Relaxed structures: TaS

In TaS, every Ta atom was replaced by Ti, V or Co. Each began in the structure of TaS, and the atoms and the lattice relaxed within its symmetry.

TaS (P63/mmc), relaxed in TPSS (VASP):
{"group": "P6_3/mmc", "cell": {"a": 3.231, "c": 6.808}, "sites": [["S", "2c", "1/3", "2/3", 0.25], ["Ta", "2a", 0, 0, 0]]}

TaS (P63/mmc), relaxed in mBEEF (VASP):
{"group": "P6_3/mmc", "cell": {"a": 3.216, "c": 6.65}, "sites": [["S", "2c", "1/3", "2/3", 0.25], ["Ta", "2a", 0, 0, 0]]}

TiS (P63/mmc), relaxed in TPSS (VASP):
{"group": "P6_3/mmc", "cell": {"a": 3.24, "c": 6.498}, "sites": [["S", "2c", "1/3", "2/3", 0.25], ["Ti", "2a", 0, 0, 0]]}

TiS (P63/mmc), relaxed in mBEEF (VASP):
{"group": "P6_3/mmc", "cell": {"a": 3.254, "c": 6.432}, "sites": [["S", "2c", "1/3", "2/3", 0.25], ["Ti", "2a", 0, 0, 0]]}

VS (P63/mmc), unstable to distortion according to a learned potential, relaxed in TPSS (VASP):
{"group": "P6_3/mmc", "cell": {"a": 3.16, "c": 6.136}, "sites": [["S", "2c", "1/3", "2/3", 0.25], ["V", "2a", 0, 0, 0]]}

VS (P63/mmc), unstable to distortion according to a learned potential, relaxed in mBEEF (VASP):
{"group": "P6_3/mmc", "cell": {"a": 3.164, "c": 6.062}, "sites": [["S", "2c", "1/3", "2/3", 0.25], ["V", "2a", 0, 0, 0]]}

CoS (P63/mmc), relaxed in TPSS (VASP):
{"group": "P6_3/mmc", "cell": {"a": 3.319, "c": 5.195}, "sites": [["Co", "2a", 0, 0, 0], ["S", "2c", "1/3", "2/3", 0.25]]}

CoS (P63/mmc), relaxed in mBEEF (VASP):
{"group": "P6_3/mmc", "cell": {"a": 3.29, "c": 5.243}, "sites": [["Co", "2a", 0, 0, 0], ["S", "2c", "1/3", "2/3", 0.25]]}

CoS (P63/mmc), held on the lattice of TaS, spin-polarized, relaxed in r2SCAN (our DFT code):
{"group": "P6_3/mmc", "cell": {"a": 3.249, "c": 6.692}, "sites": [["Co", "2a", 0, 0, 0], ["S", "2c", "1/3", "2/3", 0.25]]}

CoS (P63/mmc), held on the lattice of TaS, spin-polarized, relaxed in PBEsol (our DFT code):
{"group": "P6_3/mmc", "cell": {"a": 3.22, "c": 6.66}, "sites": [["Co", "2a", 0, 0, 0], ["S", "2c", "1/3", "2/3", 0.25]]}

CoS (P63/mmc), held on the lattice of TaS, spin-polarized, relaxed in TPSS (VASP):
{"group": "P6_3/mmc", "cell": {"a": 3.231, "c": 6.808}, "sites": [["Co", "2a", 0, 0, 0], ["S", "2c", "1/3", "2/3", 0.25]]}

CoS (P63/mmc), held on the lattice of TaS, spin-polarized, relaxed in mBEEF (VASP) (doubtful):
{"group": "P6_3/mmc", "cell": {"a": 3.216, "c": 6.65}, "sites": [["Co", "2a", 0, 0, 0], ["S", "2c", "1/3", "2/3", 0.25]]}

CoS (P63/mmc), held on the lattice of TaS, spin-polarized, relaxed in HSE06 (our DFT code) (doubtful):
{"group": "P6_3/mmc", "cell": {"a": 3.233, "c": 6.675}, "sites": [["Co", "2a", 0, 0, 0], ["S", "2c", "1/3", "2/3", 0.25]]}
